Relaxed structures: CsLiCdS2

In CsLiCdS2, every S atom was replaced by Se or Te. Each began in the structure of CsLiCdS2, and the atoms and the lattice relaxed within its symmetry.

CsLiCdS2 (I-4m2), relaxed in PBEsol (VASP):
{"group": "I-4m2", "cell": {"a": 4.204, "c": 14.059}, "sites": [["Cd", "2d", 0, 0.5, 0.75], ["Cs", "2a", 0, 0, 0], ["Li", "2c", 0, 0.5, 0.25], ["S", "4e", 0, 0, 0.351]]}

CsLiCdS2 (I-4m2), relaxed in LAK (VASP):
{"group": "I-4m2", "cell": {"a": 4.305, "c": 14.424}, "sites": [["Cd", "2d", 0, 0.5, 0.75], ["Cs", "2a", 0, 0, 0], ["Li", "2c", 0, 0.5, 0.25], ["S", "4e", 0, 0, 0.3484]]}

CsLiCdS2 (I-4m2), relaxed in WC (SIESTA):
{"group": "I-4m2", "cell": {"a": 4.224, "c": 13.986}, "sites": [["Cd", "2d", 0, 0.5, 0.75], ["Cs", "2a", 0, 0, 0], ["Li", "2c", 0, 0.5, 0.25], ["S", "4e", 0, 0, 0.3528]]}

CsLiCdSe2 (I-4m2), relaxed in LAK (VASP):
{"group": "I-4m2", "cell": {"a": 4.465, "c": 14.967}, "sites": [["Cd", "2d", 0, 0.5, 0.75], ["Cs", "2a", 0, 0, 0], ["Li", "2c", 0, 0.5, 0.25], ["Se", "4e", 0, 0, 0.3521]]}

CsLiCdSe2 (I-4m2), relaxed in WC (SIESTA):
{"group": "I-4m2", "cell": {"a": 4.373, "c": 14.478}, "sites": [["Cd", "2d", 0, 0.5, 0.75], ["Cs", "2a", 0, 0, 0], ["Li", "2c", 0, 0.5, 0.25], ["Se", "4e", 0, 0, 0.3567]]}

CsLiCdTe2 (I-4m2), relaxed in r2SCAN (VASP):
{"group": "I-4m2", "cell": {"a": 4.665, "c": 15.86}, "sites": [["Cd", "2d", 0, 0.5, 0.75], ["Cs", "2a", 0, 0, 0], ["Li", "2c", 0, 0.5, 0.25], ["Te", "4e", 0, 0, 0.3552]]}

CsLiCdTe2 (I-4m2), relaxed in LAK (VASP):
{"group": "I-4m2", "cell": {"a": 4.74, "c": 16.039}, "sites": [["Cd", "2d", 0, 0.5, 0.75], ["Cs", "2a", 0, 0, 0], ["Li", "2c", 0, 0.5, 0.25], ["Te", "4e", 0, 0, 0.3558]]}

CsLiCdTe2 (I-4m2), relaxed in WC (SIESTA):
{"group": "I-4m2", "cell": {"a": 4.612, "c": 15.393}, "sites": [["Cd", "2d", 0, 0.5, 0.75], ["Cs", "2a", 0, 0, 0], ["Li", "2c", 0, 0.5, 0.25], ["Te", "4e", 0, 0, 0.3603]]}

CsLiCdSe2 (I-4m2), held on the lattice of CsLiCdS2, relaxed in r2SCAN (VASP):
{"group": "I-4m2", "cell": {"a": 4.262, "c": 14.306}, "sites": [["Cd", "2d", 0, 0.5, 0.75], ["Cs", "2a", 0, 0, 0], ["Li", "2c", 0, 0.5, 0.25], ["Se", "4e", 0, 0, 0.3573]]}

CsLiCdSe2 (I-4m2), held on the lattice of CsLiCdS2, relaxed in PBEsol (VASP):
{"group": "I-4m2", "cell": {"a": 4.204, "c": 14.059}, "sites": [["Cd", "2d", 0, 0.5, 0.75], ["Cs", "2a", 0, 0, 0], ["Li", "2c", 0, 0.5, 0.25], ["Se", "4e", 0, 0, 0.3603]]}

CsLiCdSe2 (I-4m2), held on the lattice of CsLiCdS2, relaxed in LAK (VASP):
{"group": "I-4m2", "cell": {"a": 4.305, "c": 14.428}, "sites": [["Cd", "2d", 0, 0.5, 0.75], ["Cs", "2a", 0, 0, 0], ["Li", "2c", 0, 0.5, 0.25], ["Se", "4e", 0, 0, 0.3575]]}

CsLiCdSe2 (I-4m2), held on the lattice of CsLiCdS2, relaxed in WC (SIESTA):
{"group": "I-4m2", "cell": {"a": 4.224, "c": 13.985}, "sites": [["Cd", "2d", 0, 0.5, 0.75], ["Cs", "2a", 0, 0, 0], ["Li", "2c", 0, 0.5, 0.25], ["Se", "4e", 0, 0, 0.3622]]}
